Relaxed structures: Ni2NCl

In Ni2NCl, every Cl atom was replaced by F or Br. Each began in the structure of Ni2NCl, and the atoms and the lattice relaxed within its symmetry.

Ni2NBr (P-4m2), held on the lattice of Ni2NCl, relaxed in PBEsol (VASP):
{"group": "P-4m2", "cell": {"a": 2.924, "c": 5.813}, "sites": [["Br", "1c", 0.5, 0.5, 0.5], ["N", "1b", 0.5, 0.5, 0], ["Ni", "2g", 0, 0.5, 0.8184]]}
